Ta2Nb2VMoN6 (P-6)

This crystal was modelled from TaNbVN3 (P-6; itself made from TaN by substitution) by replacing 50% of the V by Mo in an ordered pattern.

Method
PBEsol: plane-wave DFT (VASP), gave the structure
PET-OMAD-S: machine-learned potential, relaxed for itself
revTPSS: meta-GGA DFT (VASP), relaxed for itself

Computing times, on virtual CPUs of a shared server
Method | k-points | One run
PBEsol (VASP) | 7×7×6 | 3.8 min on 2 CPUs
revTPSS (VASP) | 7×7×6 | 2.5 min on 6 CPUs
PET-OMAD-S | n/a | under 1 s on 1 CPU
One run is the wall time to compute the 12-atom cell from scratch, at fixed geometry with those k-points, plus any analysis of its bands, orbitals and charges, which differs between methods.

The density of states is a broadened average over interpolated bands, and can be 20% or more from the value at the Fermi level itself.

Properties
Property | Method and value
Formation energy (eV/atom) | PBEsol gives −1.138, PET-OMAD-S gives −1.106
Volume per atom (Å³) | PBEsol gives 10.77, PET-OMAD-S gives 10.79, revTPSS gives 11.07
Bulk modulus (GPa) | PET-OMAD-S gives 290
Density of states within 0.4 eV of E_F (states/eV per atom) | PBEsol gives 0.35, revTPSS gives 0.35

It has no band gap in PBEsol.

Stability
At 0 K, PET-OMAD-S finds no imaginary vibration in a supercell of 48 atoms. Its PBEsol energy of mixing from TaNbVN3 and TaNbMoN3 in the P-6 structure is −9 meV/atom.

Structure
data_Ta2Nb2VMoN6
_symmetry_space_group_name_H-M 'P-6'
_symmetry_Int_Tables_number 174
_cell_length_a 5.123
_cell_length_b 5.123
_cell_length_c 5.687
_cell_angle_alpha 90
_cell_angle_beta 90
_cell_angle_gamma 120
loop_
_atom_site_label
_atom_site_fract_x
_atom_site_fract_y
_atom_site_fract_z
N1 0.3968 0.0067 0.2528
Mo1 0.6667 0.3333 0
V1 0.6667 0.3333 0.5
Nb1 0.3333 0.6667 0
Nb2 0.3333 0.6667 0.5
Ta1 0 0 0.2517